Crystal record: Sc2GeO5 (I41/amd)

Sc2GeO5 was built from Sc2SiO5 (I41/amd) by replacing Si by Ge.

Structure relaxed by r2SCAN in the program VASP. Also run on that structure: the hybrid HSE06 (VASP). Relaxed separately: PBEsol (Quantum ESPRESSO) and the machine-learned potential MACE-MPA-0.

Computing times, on virtual CPUs of a shared Intel Xeon server
Method | k-points | One run
r2SCAN (VASP) | 5×5×5 | not given
PBEsol (Quantum ESPRESSO) | 5×5×5 | 2.5 min on 6 CPUs
mBJ (VASP) | 5×5×5 | not given
MGGAC (VASP) | 5×5×5 | not given
r2SCANh (VASP) | 3×3×3 | not given
HSE06 (VASP) | 3×3×3 | not given
MACE-MPA-0 | n/a | under 1 s on 1 CPU
One run is the wall time to compute the 16-atom cell from scratch, at fixed geometry with those k-points, plus any analysis of its bands, orbitals and charges, which differs between methods.

Band gap (eV): r2SCAN gives 3.27, HSE06 gives 4.49, PBEsol gives 2.66
Formation energy (eV/atom): r2SCAN gives −3.085, PBEsol gives −2.895, MACE-MPA-0 gives −2.992
Volume per atom (Å³): r2SCAN gives 13.26, PBEsol gives 13.10, MACE-MPA-0 gives 13.52
Bulk modulus (GPa): r2SCAN gives 164, PBEsol gives 160, MACE-MPA-0 gives 147
Harmonic-mean electron mass (m_e): r2SCAN gives 0.657, PBEsol gives 0.611
Harmonic-mean hole mass (m_e): r2SCAN gives 0.78, PBEsol gives 0.74
Shear modulus (GPa): r2SCAN gives 81, PBEsol gives 77, MACE-MPA-0 gives 71
Debye temperature from elasticity (K): r2SCAN gives 649, PBEsol gives 633, MACE-MPA-0 gives 610

In r2SCAN the gap is direct; the valence edge is mainly O p; the conduction edge is mainly Sc d.

At 0 K, PBEsol finds no imaginary vibration at the zone centre.

The crystal is tetragonal, I41/amd (No. 141, origin choice 1), with a = 5.745 Å, c = 12.854 Å. Its sites are O 4b (0, 0, 1/2), 16h (0.259, 0, 0.0715); Ge 4a (0, 0, 0); Sc 8d (1/4, 0, 0.3750). Sc has 6 O at 2.11 to 2.16 Å; Ge has 4 O at 1.75 Å.